Relaxed structures: TaSn2SSe5

In TaSn2SSe5, one Sn atom in 8 (next to 6 Se) was replaced by Ga, Sb or Pb. All runs used one cell of 36 atoms, in which the atoms and the lattice relaxed.

TaSn2SSe5 (P3m1), relaxed in rVV10:
{"group": "P3m1", "cell": {"a": 3.767, "c": 18.368}, "sites": [["S", "1b", "1/3", "2/3", 0.4241], ["Se", "1b", "1/3", "2/3", 0.0885], ["Se", "1b", "1/3", "2/3", 0.7475], ["Se", "1c", "2/3", "1/3", 0.2524], ["Se", "1c", "2/3", "1/3", 0.5773], ["Se", "1c", "2/3", "1/3", 0.9074], ["Sn", "1a", 0, 0, 0.3424], ["Sn", "1a", 0, 0, 0.998], ["Ta", "1a", 0, 0, 0.6623]]}

TaSn2SSe5 (P3m1), relaxed in r2SCAN+rVV10:
{"group": "P3m1", "cell": {"a": 3.692, "c": 18.559}, "sites": [["S", "1c", "2/3", "1/3", 0.5784], ["Se", "1b", "1/3", "2/3", 0.0901], ["Se", "1b", "1/3", "2/3", 0.4203], ["Se", "1b", "1/3", "2/3", 0.7444], ["Se", "1c", "2/3", "1/3", 0.2539], ["Se", "1c", "2/3", "1/3", 0.9155], ["Sn", "1a", 0, 0, 0.0027], ["Sn", "1a", 0, 0, 0.6575], ["Ta", "1a", 0, 0, 0.3372]]}

Ga substituting for Sn (next to 6 Se) in TaSn2SSe5 (P3m1), 1 in 8, relaxed in r2SCAN+D3(BJ):
{"group": "P3m1", "cell": {"a": 7.334, "c": 18.448}, "sites": [["Ga", "1a", 0, 0, 0.997], ["S", "1c", "2/3", "1/3", 0.4211], ["S", "3d", 0.1668, 0.3336, 0.4213], ["Se", "1b", "1/3", "2/3", 0.2535], ["Se", "1b", "1/3", "2/3", 0.5805], ["Se", "1b", "1/3", "2/3", 0.9078], ["Se", "1c", "2/3", "1/3", 0.0856], ["Se", "1c", "2/3", "1/3", 0.7492], ["Se", "3d", 0.1619, 0.3238, 0.0819], ["Se", "3d", 0.1666, 0.3331, 0.7488], ["Se", "3d", 0.3238, 0.1619, 0.9113], ["Se", "3d", 0.3328, 0.1664, 0.2538], ["Se", "3d", 0.3334, 0.1667, 0.5802], ["Sn", "1a", 0, 0, 0.3415], ["Sn", "3d", 0.0002, 0.5001, 0.341], ["Sn", "3d", 0.5, 0.0001, 0.9969], ["Ta", "1a", 0, 0, 0.6645], ["Ta", "3d", 0.5003, 0.0007, 0.6646]]}

Ga substituting for Sn (next to 6 Se) in TaSn2SSe5 (P3m1), 1 in 8, relaxed in rVV10:
{"group": "P3m1", "cell": {"a": 7.486, "c": 18.338}, "sites": [["Ga", "1a", 0, 0, 0.998], ["S", "1c", "2/3", "1/3", 0.4235], ["S", "3d", 0.1668, 0.3336, 0.4238], ["Se", "1b", "1/3", "2/3", 0.2507], ["Se", "1b", "1/3", "2/3", 0.5779], ["Se", "1b", "1/3", "2/3", 0.9061], ["Se", "1c", "2/3", "1/3", 0.0897], ["Se", "1c", "2/3", "1/3", 0.7499], ["Se", "3d", 0.1616, 0.3233, 0.086], ["Se", "3d", 0.1666, 0.3331, 0.7492], ["Se", "3d", 0.3232, 0.1616, 0.9096], ["Se", "3d", 0.3328, 0.1664, 0.2511], ["Se", "3d", 0.3334, 0.1667, 0.5774], ["Sn", "1a", 0, 0, 0.3417], ["Sn", "3d", 0.0003, 0.5002, 0.3411], ["Sn", "3d", 0.5, 0.0001, 0.9979], ["Ta", "1a", 0, 0, 0.6635], ["Ta", "3d", 0.5006, 0.0012, 0.6634]]}

Sb substituting for Sn (next to 6 Se) in TaSn2SSe5 (P3m1), 1 in 8, relaxed in r2SCAN+D3(BJ):
{"group": "P3m1", "cell": {"a": 7.385, "c": 18.558}, "sites": [["S", "1c", "2/3", "1/3", 0.4217], ["S", "3d", 0.1665, 0.333, 0.4218], ["Sb", "1a", 0, 0, 0.9975], ["Se", "1b", "1/3", "2/3", 0.2562], ["Se", "1b", "1/3", "2/3", 0.5792], ["Se", "1b", "1/3", "2/3", 0.9105], ["Se", "1c", "2/3", "1/3", 0.0844], ["Se", "1c", "2/3", "1/3", 0.7452], ["Se", "3d", 0.1668, 0.3335, 0.7455], ["Se", "3d", 0.1699, 0.3398, 0.0861], ["Se", "3d", 0.3331, 0.1665, 0.5792], ["Se", "3d", 0.3334, 0.1667, 0.2561], ["Se", "3d", 0.3397, 0.1698, 0.9088], ["Sn", "1a", 0, 0, 0.3428], ["Sn", "3d", 0, 0.5, 0.9975], ["Sn", "3d", 0, 0.5, 0.3429], ["Ta", "1a", 0, 0, 0.6623], ["Ta", "3d", 0.5001, 0.0002, 0.6622]]}

Sb substituting for Sn (next to 6 Se) in TaSn2SSe5 (P3m1), 1 in 8, relaxed in rVV10:
{"group": "P3m1", "cell": {"a": 7.54, "c": 18.401}, "sites": [["S", "1c", "2/3", "1/3", 0.4243], ["S", "3d", 0.1664, 0.3327, 0.4243], ["Sb", "1a", 0, 0, 0.9983], ["Se", "1b", "1/3", "2/3", 0.253], ["Se", "1b", "1/3", "2/3", 0.5769], ["Se", "1b", "1/3", "2/3", 0.908], ["Se", "1c", "2/3", "1/3", 0.0884], ["Se", "1c", "2/3", "1/3", 0.7465], ["Se", "3d", 0.1668, 0.3336, 0.7468], ["Se", "3d", 0.1696, 0.3392, 0.0902], ["Se", "3d", 0.333, 0.1665, 0.577], ["Se", "3d", 0.3333, 0.1666, 0.2528], ["Se", "3d", 0.3393, 0.1697, 0.9063], ["Sn", "1a", 0, 0, 0.3425], ["Sn", "3d", 0, 0.5, 0.3428], ["Sn", "3d", 0, 0.5, 0.9983], ["Ta", "1a", 0, 0, 0.6619], ["Ta", "3d", 0.5001, 0.0002, 0.6616]]}

Pb substituting for Sn (next to 6 Se) in TaSn2SSe5 (P3m1), 1 in 8, relaxed in r2SCAN+D3(BJ):
{"group": "P3m1", "cell": {"a": 7.402, "c": 18.512}, "sites": [["Pb", "1a", 0, 0, 0.9975], ["S", "1c", "2/3", "1/3", 0.4217], ["S", "3d", 0.1666, 0.3331, 0.4218], ["Se", "1b", "1/3", "2/3", 0.2562], ["Se", "1b", "1/3", "2/3", 0.5797], ["Se", "1b", "1/3", "2/3", 0.9095], ["Se", "1c", "2/3", "1/3", 0.0847], ["Se", "1c", "2/3", "1/3", 0.7456], ["Se", "3d", 0.1668, 0.3335, 0.7458], ["Se", "3d", 0.1727, 0.3453, 0.0864], ["Se", "3d", 0.3331, 0.1665, 0.5794], ["Se", "3d", 0.3334, 0.1667, 0.256], ["Se", "3d", 0.3445, 0.1723, 0.908], ["Sn", "1a", 0, 0, 0.3426], ["Sn", "3d", 0, 0.5, 0.9972], ["Sn", "3d", 0, 0.5, 0.3427], ["Ta", "1a", 0, 0, 0.6628], ["Ta", "3d", 0.5004, 0.0008, 0.6625]]}

Pb substituting for Sn (next to 6 Se) in TaSn2SSe5 (P3m1), 1 in 8, relaxed in rVV10:
{"group": "P3m1", "cell": {"a": 7.559, "c": 18.351}, "sites": [["Pb", "1a", 0, 0, 0.9983], ["S", "1c", "2/3", "1/3", 0.4242], ["S", "3d", 0.1665, 0.333, 0.4243], ["Se", "1b", "1/3", "2/3", 0.2531], ["Se", "1b", "1/3", "2/3", 0.5773], ["Se", "1b", "1/3", "2/3", 0.9073], ["Se", "1c", "2/3", "1/3", 0.0889], ["Se", "1c", "2/3", "1/3", 0.7465], ["Se", "3d", 0.1669, 0.3337, 0.747], ["Se", "3d", 0.173, 0.3461, 0.0907], ["Se", "3d", 0.3328, 0.1664, 0.577], ["Se", "3d", 0.3334, 0.1667, 0.2527], ["Se", "3d", 0.3457, 0.1728, 0.9056], ["Sn", "1a", 0, 0, 0.3425], ["Sn", "3d", 0, 0.5, 0.9982], ["Sn", "3d", 0, 0.5, 0.3427], ["Ta", "1a", 0, 0, 0.6625], ["Ta", "3d", 0.5006, 0.0012, 0.6617]]}

Pb substituting for Sn (next to 6 Se) in TaSn2SSe5 (P3m1), 1 in 8, relaxed in r2SCAN+rVV10:
{"group": "P3m1", "cell": {"a": 7.405, "c": 18.548}, "sites": [["Pb", "1a", 0, 0, 0.9974], ["S", "1c", "2/3", "1/3", 0.4216], ["S", "3d", 0.1666, 0.3331, 0.4217], ["Se", "1b", "1/3", "2/3", 0.2562], ["Se", "1b", "1/3", "2/3", 0.5798], ["Se", "1b", "1/3", "2/3", 0.9096], ["Se", "1c", "2/3", "1/3", 0.0847], ["Se", "1c", "2/3", "1/3", 0.7455], ["Se", "3d", 0.1668, 0.3335, 0.7458], ["Se", "3d", 0.1726, 0.3453, 0.0864], ["Se", "3d", 0.333, 0.1665, 0.5796], ["Se", "3d", 0.3334, 0.1667, 0.2559], ["Se", "3d", 0.3447, 0.1724, 0.9081], ["Sn", "1a", 0, 0, 0.3426], ["Sn", "3d", 0, 0.5, 0.9972], ["Sn", "3d", 0, 0.5, 0.3427], ["Ta", "1a", 0, 0, 0.6629], ["Ta", "3d", 0.5003, 0.0007, 0.6626]]}
